Cubic InSnSb from first principles

This crystal was built from CuSnSb (F-43m) by replacing Cu by In.

VASP relaxed the cell in r2SCAN, with PBE PAW potentials (In_d, Sn_d, Sb), a 500 eV cutoff, Gaussian smearing of 0.1 eV. That geometry also served for all-electron AM05+SOC (Elk). A copy was also relaxed with the hybrid HSE06 (VASP) and PBEsol (VASP).

Computing times, on virtual CPUs of a shared Intel Xeon server
Method | k-points | One run
r2SCAN (VASP) | 10×10×10 | not given
r2SCAN (GPAW) | 10×10×10 | 2.4 min on 2 CPUs
PBEsol (VASP) | 10×10×10 | not given
AM05+SOC (Elk) | 10×10×10 | not given
TASK (VASP) | 10×10×10 | not given
r2SCAN+D3(BJ) (GPAW) | 10×10×10 | 2.6 min on 2 CPUs
HSE06 (VASP) | 10×10×10 | not given
sX-LDA (VASP) | 10×10×10 | not given
One run is the wall time to compute the 3-atom cell from scratch, at fixed geometry with those k-points, plus any analysis of its bands, orbitals and charges, which differs between methods. HSE06 (VASP) takes its exact exchange from every second k-point along each axis. sX-LDA (VASP) takes its exact exchange from every second k-point along each axis.

A machine-learned potential finds that this structure, once disturbed, distorts and gains at least 153 meV per atom. r2SCAN: This metal's shear constants change too much with the k-mesh or smearing to give. The Fermi velocity is from interpolated bands, which at times puts it 10 to 20% too low. HSE06 tends to make a metal's bands too wide and its moments too large, so a GGA is often nearer to measurement. The density of states is a broadened average over interpolated bands, and can be 20% or more from the value at the Fermi level itself.

The crystal is cubic (F-43m). Its primitive cell in fractional coordinates:
a, b, c = 5.082, 5.082, 5.082 Å; α, β, γ = 60°, 60°, 60°
In 0 0 0
Sn 0.75 0.75 0.75
Sb 0.25 0.25 0.25

Formation energy (eV/atom): r2SCAN gives 0.231, HSE06 gives 0.240, PBEsol gives 0.172
Volume per atom (Å³): r2SCAN gives 30.93, HSE06 gives 30.67, PBEsol gives 30.07
Density of states at E_F (states/eV per atom): r2SCAN gives 0.66, HSE06 gives 0.60, PBEsol gives 0.68, AM05+SOC gives 0.68
Highest phonon at Γ (cm⁻¹): PBEsol gives 104
Mean Fermi velocity (10⁵ m/s): r2SCAN gives 9.5, HSE06 gives 10.5, PBEsol gives 9.0, AM05+SOC gives 8.3

It has no band gap in r2SCAN. It has none in HSE06 or sX-LDA either.

At 0 K, r2SCAN finds it unstable against strain. In r2SCAN it is unstable against its elements.